Relaxed structures: K4ZnP2

In K4ZnP2, every Zn atom was replaced by Be or Cd. Each began in the structure of K4ZnP2, and the atoms and the lattice relaxed within its symmetry.

K4CdP2 (R-3m), held on the lattice of K4ZnP2, relaxed in PBE (VASP):
{"group": "R-3m", "cell": {"a": 5.675, "c": 26.317}, "sites": [["Cd", "3a", 0, 0, 0], ["K", "6c", 0, 0, 0.2099], ["K", "6c", 0, 0, 0.3951], ["P", "6c", 0, 0, 0.091]]}
